Relaxed structures: Ti6TaAlC4

One point defect at a time was put into Ti6TaAlC4: Ti vacancy (site 2 of 3); O interstitial. The perfect cell has 48 atoms. Its lattice was held, and the atoms relaxed.

A neutral Ti vacancy (site 2 of 3) in Ti6TaAlC4 (P-6m2), 48-atom cell, relaxed in r2SCAN:
{"group": "P3m1", "cell": {"a": 6.089, "c": 19.133}, "sites": [["Al", "1b", "1/3", "2/3", 0.0002], ["Al", "3d", 0.3339, 0.1669, 0], ["C", "1a", 0, 0, 0.1764], ["C", "1a", 0, 0, 0.8223], ["C", "1c", "2/3", "1/3", 0.311], ["C", "1c", "2/3", "1/3", 0.6871], ["C", "3d", 0.0002, 0.5001, 0.1765], ["C", "3d", 0.1662, 0.3324, 0.3118], ["C", "3d", 0.1708, 0.3415, 0.6894], ["C", "3d", 0.5, 0.0001, 0.8239], ["Ta", "1b", "1/3", "2/3", 0.5007], ["Ta", "3d", 0.3531, 0.1765, 0.498], ["Ti", "1a", 0, 0, 0.3722], ["Ti", "1b", "1/3", "2/3", 0.245], ["Ti", "1b", "1/3", "2/3", 0.7567], ["Ti", "1c", "2/3", "1/3", 0.1199], ["Ti", "1c", "2/3", "1/3", 0.8791], ["Ti", "3d", 0.0101, 0.505, 0.6318], ["Ti", "3d", 0.1662, 0.3323, 0.8804], ["Ti", "3d", 0.1666, 0.3332, 0.1197], ["Ti", "3d", 0.3277, 0.1638, 0.7532], ["Ti", "3d", 0.3325, 0.1663, 0.245], ["Ti", "3d", 0.5009, 0.0017, 0.3705]]}

A neutral Ti vacancy (site 2 of 3) in Ti6TaAlC4 (P-6m2), 48-atom cell, relaxed in PBEsol:
{"group": "P3m1", "cell": {"a": 6.048, "c": 18.979}, "sites": [["Al", "1b", "1/3", "2/3", 0.0001], ["Al", "3d", 0.3338, 0.1669, 0], ["C", "1a", 0, 0, 0.1771], ["C", "1a", 0, 0, 0.8216], ["C", "1c", "2/3", "1/3", 0.3116], ["C", "1c", "2/3", "1/3", 0.687], ["C", "3d", 0.0001, 0.5, 0.823], ["C", "3d", 0.0001, 0.5, 0.1772], ["C", "3d", 0.1663, 0.3325, 0.3124], ["C", "3d", 0.1697, 0.3395, 0.6883], ["Ta", "1b", "1/3", "2/3", 0.5003], ["Ta", "3d", 0.352, 0.176, 0.4988], ["Ti", "1a", 0, 0, 0.3727], ["Ti", "1b", "1/3", "2/3", 0.2454], ["Ti", "1b", "1/3", "2/3", 0.756], ["Ti", "1c", "2/3", "1/3", 0.1203], ["Ti", "1c", "2/3", "1/3", 0.8787], ["Ti", "3d", 0.0084, 0.5042, 0.6309], ["Ti", "3d", 0.1662, 0.3323, 0.8799], ["Ti", "3d", 0.1667, 0.3333, 0.1202], ["Ti", "3d", 0.3282, 0.1641, 0.7529], ["Ti", "3d", 0.3325, 0.1663, 0.2454], ["Ti", "3d", 0.5008, 0.0015, 0.371]]}

A neutral O interstitial in Ti6TaAlC4 (P-6m2), 48-atom cell, relaxed in r2SCAN:
{"group": "P3m1", "cell": {"a": 6.089, "c": 19.133}, "sites": [["Al", "1c", "2/3", "1/3", 0.9998], ["Al", "3d", 0.1667, 0.3333, 0.9998], ["C", "1a", 0, 0, 0.3071], ["C", "1a", 0, 0, 0.6884], ["C", "1b", "1/3", "2/3", 0.1754], ["C", "1b", "1/3", "2/3", 0.8241], ["C", "3d", 0.0001, 0.5, 0.3113], ["C", "3d", 0.3332, 0.1666, 0.824], ["C", "3d", 0.3335, 0.1668, 0.1756], ["C", "3d", 0.5001, 0.0002, 0.6892], ["O", "1a", 0, 0, 0.4416], ["Ta", "1c", "2/3", "1/3", 0.5022], ["Ta", "3d", 0.1717, 0.3434, 0.501], ["Ti", "1a", 0, 0, 0.1188], ["Ti", "1a", 0, 0, 0.8806], ["Ti", "1b", "1/3", "2/3", 0.3691], ["Ti", "1b", "1/3", "2/3", 0.6306], ["Ti", "1c", "2/3", "1/3", 0.2446], ["Ti", "1c", "2/3", "1/3", 0.7558], ["Ti", "3d", 0.0001, 0.5, 0.8806], ["Ti", "3d", 0.1665, 0.3331, 0.7557], ["Ti", "3d", 0.1668, 0.3336, 0.2435], ["Ti", "3d", 0.3291, 0.1646, 0.3692], ["Ti", "3d", 0.3345, 0.1672, 0.6301], ["Ti", "3d", 0.5003, 0.0005, 0.1191]]}

A neutral O interstitial in Ti6TaAlC4 (P-6m2), 48-atom cell, relaxed in PBEsol:
{"group": "P3m1", "cell": {"a": 6.048, "c": 18.979}, "sites": [["Al", "1c", "2/3", "1/3", 0.9998], ["Al", "3d", 0.1666, 0.3331, 0.9999], ["C", "1a", 0, 0, 0.3072], ["C", "1a", 0, 0, 0.6881], ["C", "1b", "1/3", "2/3", 0.1759], ["C", "1b", "1/3", "2/3", 0.8235], ["C", "3d", 0.0003, 0.5001, 0.3116], ["C", "3d", 0.3332, 0.1666, 0.8235], ["C", "3d", 0.3335, 0.1667, 0.1762], ["C", "3d", 0.5002, 0.0004, 0.6889], ["O", "1a", 0, 0, 0.4412], ["Ta", "1c", "2/3", "1/3", 0.5016], ["Ta", "3d", 0.1721, 0.3442, 0.5011], ["Ti", "1a", 0, 0, 0.1191], ["Ti", "1a", 0, 0, 0.8803], ["Ti", "1b", "1/3", "2/3", 0.3694], ["Ti", "1b", "1/3", "2/3", 0.6305], ["Ti", "1c", "2/3", "1/3", 0.2448], ["Ti", "1c", "2/3", "1/3", 0.7556], ["Ti", "3d", 0.0001, 0.5, 0.8803], ["Ti", "3d", 0.1665, 0.333, 0.7555], ["Ti", "3d", 0.1669, 0.3338, 0.2437], ["Ti", "3d", 0.3286, 0.1643, 0.3696], ["Ti", "3d", 0.3346, 0.1673, 0.6298], ["Ti", "3d", 0.5003, 0.0006, 0.1194]]}
